Crystal record: RuCoCu2 (R-3m)

RuCoCu2 was derived from RuCoNi2 (R-3m; itself made from Co by substitution) by replacing Ni by Cu.

The geometry is from PBE (Quantum ESPRESSO, 45 Ry cutoff) under symmetry constraints. Single-point runs followed with r2SCAN+rVV10 (VASP) and optB86b-vdW (VASP). Values from the machine-learned potential SevenNet-l3i5 follow a separate relaxation.

Computing times, on virtual CPUs of a shared server
Method | k-points | One run
PBE (Quantum ESPRESSO) | 15×15×15 | 3.6 min on 16 CPUs
optB86b-vdW (VASP) | 15×15×15 | not given
r2SCAN+rVV10 (VASP) | 15×15×15 | not given
SevenNet-l3i5 | n/a | under 1 s on 1 CPU
One run is the wall time to compute the 4-atom cell from scratch, at fixed geometry with those k-points, plus any analysis of its bands, orbitals and charges, which differs between methods.

The density of states is a broadened average over interpolated bands, and can be 20% or more from the value at the Fermi level itself. The Fermi velocity is from interpolated bands, which at times puts it 10 to 20% too low. The spins were started parallel, and another order may lie lower.

The crystal is trigonal (R-3m). Its primitive cell in extended XYZ format, in Å:
4
Lattice="-2.5858 0 0 1.2929 -2.2393 0 1.2929 0.7464 8.5543" pbc="T T T"
Co 0 0 0
Cu 0 0 6.486
Cu 0 -1.493 2.068
Ru 1.293 -0.746 4.277

At 0 K, SevenNet-l3i5 finds no imaginary vibration in a supercell of 64 atoms. In PBE it is unstable against its elements.

Property | Method and value
Formation energy (eV/atom) | PBE gives 0.244, SevenNet-l3i5 gives 0.233
Spin moment per atom (μB) | PBE gives 0.54, r2SCAN+rVV10 gives 0.67, optB86b-vdW gives 0.48
Volume per atom (Å³) | PBE gives 12.38, SevenNet-l3i5 gives 12.47
Bulk modulus (GPa) | SevenNet-l3i5 gives 235
Density of states at E_F (states/eV per atom) | PBE gives 1.07, r2SCAN+rVV10 gives 0.68, optB86b-vdW gives 1.12
Mean Fermi velocity (10⁵ m/s) | PBE gives 3.2, r2SCAN+rVV10 gives 4.6, optB86b-vdW gives 3.1

It has no band gap in PBE, and the states at the Fermi level are mainly Ru d and Co d.